Relaxed structures: Nb2W2S5TeSe2

Shear strain was applied to Nb2W2S5TeSe2 between [010] and [100]. The strain is the decrease of the right angle between them, in hundredths of a radian. Indices refer to the conventional cell of the ordered crystal (Pm). Only the atoms relaxed in the strained cells.

Nb2W2S5TeSe2 (Pm), +1.12% shear strain between [010] and [100], relaxed in r2SCAN+D3(BJ) (VASP):
12
Lattice="0.0321 5.7298 0.0038 -3.2571 -0.0182 0 0.0006 0.1172 13.1167" pbc="T T T"
Se -1.608 4.839 1.544
S 0.005 1.972 1.703
W -1.625 1.026 3.229
W 0.018 3.862 3.221
S -1.609 4.826 4.727
S 0.005 1.98 4.758
Te -1.619 0.963 7.858
S -3.23 3.843 8.471
Nb -3.239 1.928 9.996
Nb -1.604 4.866 9.977
S -1.612 1.025 11.53
Se -3.229 3.842 11.708

Nb2W2S5TeSe2 (Pm), +1.12% shear strain between [010] and [100], relaxed in PBE+D3(BJ) (VASP):
12
Lattice="0.0318 5.684 0.0003 -3.2309 -0.0181 0 0.0006 0.1083 12.8305" pbc="T T T"
Se -1.595 4.803 1.454
S 0.006 1.956 1.621
W -1.611 1.018 3.165
W 0.019 3.834 3.155
S 0.006 1.97 4.708
S -1.595 4.789 4.679
Te -1.605 0.945 7.634
S -3.204 3.804 8.217
Nb -3.216 1.912 9.775
Nb -1.591 4.808 9.75
S -1.602 1.002 11.326
Se -3.204 3.804 11.502

Nb2W2S5TeSe2 (Pm), +2.25% shear strain between [010] and [100], relaxed in r2SCAN+D3(BJ) (VASP):
12
Lattice="0.0644 5.7298 0.0038 -3.2571 -0.0367 0 0.0012 0.1172 13.1167" pbc="T T T"
Se -1.588 4.83 1.544
S 0.011 1.972 1.703
W -1.622 1.017 3.229
W 0.037 3.862 3.221
S -1.589 4.817 4.727
S 0.01 1.98 4.758
Te -1.609 0.954 7.858
S -3.202 3.824 8.471
Nb -3.221 1.91 9.996
Nb -1.578 4.857 9.977
S -1.596 1.016 11.53
Se -3.201 3.824 11.708

Nb2W2S5TeSe2 (Pm), +2.25% shear strain between [010] and [100], relaxed in PBE+D3(BJ) (VASP):
12
Lattice="0.0639 5.684 0.0003 -3.2309 -0.0364 0 0.0012 0.1083 12.8305" pbc="T T T"
Se -1.574 4.794 1.454
S 0.013 1.957 1.621
W -1.605 1.009 3.165
W 0.039 3.834 3.155
S 0.012 1.97 4.707
S -1.574 4.78 4.678
Te -1.595 0.935 7.634
S -3.177 3.785 8.217
Nb -3.201 1.893 9.775
Nb -1.567 4.8 9.751
S -1.588 0.993 11.327
Se -3.177 3.786 11.501

Nb2W2S5TeSe2 (Pm), +3.38% shear strain between [010] and [100], relaxed in r2SCAN+D3(BJ) (VASP):
12
Lattice="0.0968 5.7298 0.0038 -3.2571 -0.0551 0 0.0018 0.1172 13.1167" pbc="T T T"
Se -1.573 4.821 1.544
S 0.011 1.973 1.702
W -1.623 1.008 3.229
W 0.05 3.862 3.22
S -1.574 4.808 4.727
S 0.01 1.981 4.758
Te -1.594 0.943 7.859
S -3.169 3.806 8.471
Nb -3.198 1.893 9.996
Nb -1.549 4.847 9.979
S -1.575 1.005 11.53
Se -3.168 3.806 11.709

Nb2W2S5TeSe2 (Pm), +3.38% shear strain between [010] and [100], relaxed in PBE+D3(BJ) (VASP):
12
Lattice="0.096 5.684 0.0003 -3.2309 -0.0546 0 0.0018 0.1083 12.8305" pbc="T T T"
Se -1.56 4.786 1.455
S 0.011 1.958 1.621
W -1.608 1 3.165
W 0.051 3.835 3.155
S 0.011 1.971 4.708
S -1.561 4.772 4.679
Te -1.577 0.925 7.633
S -3.142 3.767 8.216
Nb -3.177 1.876 9.774
Nb -1.536 4.789 9.751
S -1.567 0.982 11.326
Se -3.143 3.767 11.501
